Relaxed structures: K2Na2SSe

One point defect at a time was put into K2Na2SSe: K vacancy (13-fold site); K interstitial; H interstitial. The perfect cell has 24 atoms. Its lattice was held, and the atoms relaxed.

K2Na2SSe (P4mm), relaxed in r2SCAN+D4:
{"group": "P4mm", "cell": {"a": 4.637, "c": 7.542}, "sites": [["K", "1a", 0, 0, 0.0017], ["K", "1b", 0.5, 0.5, 0.7091], ["Na", "2c", 0, 0.5, 0.3428], ["S", "1b", 0.5, 0.5, 0.133], ["Se", "1a", 0, 0, 0.5703]]}

A neutral K vacancy (13-fold site) in K2Na2SSe (P4mm), 24-atom cell, spin-polarized, relaxed in r2SCAN:
{"group": "I4mm", "cell": {"a": 9.303, "c": 15.145}, "sites": [["K", "2a", 0, 0, 0.6072], ["K", "4b", 0, 0.5, 0.1054], ["K", "8c", 0.2367, 0.2367, 0.2469], ["Na", "8d", 0, 0.2431, 0.9233], ["Na", "8d", 0, 0.252, 0.4209], ["S", "2a", 0, 0, 0.3248], ["S", "2a", 0, 0, 0.8151], ["S", "4b", 0, 0.5, 0.3177], ["Se", "8c", 0.2455, 0.2455, 0.5342]]}

A neutral K vacancy (13-fold site) in K2Na2SSe (P4mm), 24-atom cell, spin-polarized, relaxed in PBEsol:
{"group": "I4mm", "cell": {"a": 9.23, "c": 15.119}, "sites": [["K", "2a", 0, 0, 0.6081], ["K", "4b", 0, 0.5, 0.106], ["K", "8c", 0.2363, 0.2363, 0.2463], ["Na", "8d", 0, 0.2435, 0.9233], ["Na", "8d", 0, 0.2516, 0.4209], ["S", "2a", 0, 0, 0.3227], ["S", "2a", 0, 0, 0.8145], ["S", "4b", 0, 0.5, 0.3163], ["Se", "8c", 0.2452, 0.2452, 0.5356]]}

A neutral K vacancy (13-fold site) in K2Na2SSe (P4mm), 24-atom cell, spin-polarized, relaxed in r2SCAN+D4:
{"group": "I4mm", "cell": {"a": 9.274, "c": 15.083}, "sites": [["K", "2a", 0, 0, 0.107], ["K", "4b", 0, 0.5, 0.1055], ["K", "8c", 0.237, 0.237, 0.7471], ["Na", "8d", 0, 0.243, 0.4234], ["Na", "8d", 0, 0.252, 0.9208], ["S", "2a", 0, 0, 0.3147], ["S", "2a", 0, 0, 0.8244], ["S", "4b", 0, 0.5, 0.3175], ["Se", "8c", 0.2457, 0.2457, 0.0343]]}

A neutral K interstitial in K2Na2SSe (P4mm), 24-atom cell, relaxed in r2SCAN:
25
Lattice="0 9.3031 0 9.3031 0 0 4.6516 4.6516 -7.5723" pbc="T T T"
K 6.977 4.652 -6.561
K 11.629 7.05 -5.355
K 11.629 11.557 -5.355
K 6.977 7.356 -5.246
K 6.977 11.25 -5.246
Se 4.641 4.652 -4.398
Se 9.314 4.652 -4.398
Se 4.6 9.303 -4.259
Se 9.354 9.303 -4.259
Na 6.977 4.652 -2.673
Na 4.611 2.358 -2.586
Na 9.344 2.358 -2.586
Na 2.326 4.652 -2.59
Na 4.611 6.945 -2.586
Na 9.344 6.945 -2.586
Na 6.977 9.303 -2.648
Na 2.326 9.303 -2.516
S 6.977 2.352 -1.078
S 6.977 6.951 -1.078
S 2.326 2.35 -0.932
S 2.326 6.953 -0.932
K 5.137 9.303 -0.097
K 8.817 9.303 -0.097
K 4.718 4.652 -0.01
K 9.237 4.652 -0.01

A neutral K interstitial in K2Na2SSe (P4mm), 24-atom cell, relaxed in PBEsol:
25
Lattice="0 9.2301 0 9.2301 0 0 4.6151 4.6151 -7.5597" pbc="T T T"
K 6.923 4.615 -6.555
K 11.538 6.997 -5.346
K 6.923 7.312 -5.253
K 6.923 11.148 -5.253
K 11.538 11.463 -5.346
Se 4.601 4.615 -4.418
Se 9.244 4.615 -4.418
Se 4.559 9.23 -4.276
Se 9.286 9.23 -4.276
Na 6.923 4.615 -2.682
Na 4.575 2.339 -2.581
Na 9.27 2.339 -2.581
Na 2.308 4.615 -2.586
Na 4.575 6.891 -2.581
Na 9.27 6.891 -2.581
Na 6.923 9.23 -2.647
Na 2.308 9.23 -2.498
S 6.923 2.336 -1.05
S 6.923 6.894 -1.05
S 2.308 2.337 -0.906
S 2.308 6.893 -0.906
K 5.114 9.23 -0.083
K 8.731 9.23 -0.083
K 4.687 4.615 -0.005
K 9.158 4.615 -0.005

A neutral K interstitial in K2Na2SSe (P4mm), 24-atom cell, relaxed in r2SCAN+D4:
25
Lattice="0 9.2743 0 9.2743 0 0 4.6371 4.6371 -7.5416" pbc="T T T"
K 6.956 4.637 -6.531
K 11.593 7.028 -5.336
K 11.593 11.521 -5.336
K 6.956 7.333 -5.226
K 6.956 11.215 -5.226
Se 4.623 4.637 -4.381
Se 9.289 4.637 -4.381
Se 4.584 9.274 -4.245
Se 9.328 9.274 -4.245
Na 6.956 4.637 -2.663
Na 4.596 2.351 -2.575
Na 9.316 2.351 -2.575
Na 2.319 4.637 -2.579
Na 4.596 6.923 -2.575
Na 9.316 6.923 -2.575
Na 6.956 9.274 -2.637
Na 2.319 9.274 -2.504
S 6.956 2.347 -1.071
S 6.956 6.928 -1.071
S 2.319 2.345 -0.926
S 2.319 6.93 -0.926
K 5.12 9.274 -0.095
K 8.792 9.274 -0.095
K 4.704 4.637 -0.011
K 9.207 4.637 -0.011

A neutral H interstitial in K2Na2SSe (P4mm), 24-atom cell, spin-polarized, relaxed in r2SCAN:
25
Lattice="0 9.3031 0 9.3031 0 0 4.6516 4.6516 -7.5723" pbc="T T T"
K 9.363 4.662 -7.561
K 9.363 9.291 -7.561
K 4.638 9.412 -7.536
K 4.638 13.845 -7.536
H 5.484 6.977 -7.443
K 11.784 6.977 -5.427
K 6.99 6.977 -5.339
K 7.052 11.628 -5.334
K 11.631 11.628 -5.312
Se 4.687 4.648 -4.284
Se 9.348 4.64 -4.283
Se 4.687 9.306 -4.284
Se 9.348 9.314 -4.283
Na 4.739 2.325 -2.65
Na 2.367 4.684 -2.589
Na 7.012 4.654 -2.581
Na 4.688 6.977 -2.565
Na 9.348 6.977 -2.61
Na 2.367 9.269 -2.589
Na 7.012 9.299 -2.581
Na 9.321 2.325 -2.493
S 2.441 2.325 -1.036
S 6.948 2.325 -1.027
S 2.359 6.977 -0.975
S 7.011 6.977 -0.984

A neutral H interstitial in K2Na2SSe (P4mm), 24-atom cell, spin-polarized, relaxed in PBEsol:
25
Lattice="0 9.2301 0 9.2301 0 0 4.6151 4.6151 -7.5597" pbc="T T T"
K 9.29 4.625 -7.538
H 5.523 6.922 -7.461
K 9.29 9.219 -7.538
K 4.595 9.329 -7.511
K 4.595 13.745 -7.511
K 11.695 6.922 -5.421
K 6.927 6.922 -5.324
K 6.99 11.537 -5.339
K 11.542 11.537 -5.312
Se 4.649 4.612 -4.295
Se 9.271 4.604 -4.299
Se 4.649 9.232 -4.295
Se 9.271 9.24 -4.299
Na 4.705 2.307 -2.644
Na 2.346 4.648 -2.587
Na 6.954 4.618 -2.573
Na 4.648 6.922 -2.557
Na 9.272 6.922 -2.603
Na 2.346 9.196 -2.587
Na 6.954 9.226 -2.573
Na 9.237 2.307 -2.511
S 2.395 2.307 -1.002
S 6.899 2.307 -1.002
S 2.337 6.922 -0.954
S 6.952 6.922 -0.961

A neutral H interstitial in K2Na2SSe (P4mm), 24-atom cell, spin-polarized, relaxed in r2SCAN+D4:
25
Lattice="0 9.2743 0 9.2743 0 0 4.6371 4.6371 -7.5416" pbc="T T T"
K 9.334 4.647 -7.532
K 9.334 9.263 -7.532
K 4.624 9.384 -7.509
K 4.624 13.801 -7.509
H 5.453 6.955 -7.407
K 11.747 6.955 -5.405
K 6.972 6.955 -5.318
K 7.03 11.592 -5.311
K 11.596 11.592 -5.292
Se 4.673 4.633 -4.27
Se 9.32 4.625 -4.268
Se 4.673 9.277 -4.27
Se 9.32 9.285 -4.268
Na 4.723 2.318 -2.639
Na 6.99 4.639 -2.57
Na 2.361 4.669 -2.578
Na 4.674 6.955 -2.556
Na 9.32 6.955 -2.599
Na 2.361 9.241 -2.578
Na 6.99 9.271 -2.57
Na 9.294 2.318 -2.48
S 2.435 2.318 -1.028
S 6.926 2.318 -1.02
S 2.353 6.955 -0.967
S 6.989 6.955 -0.978
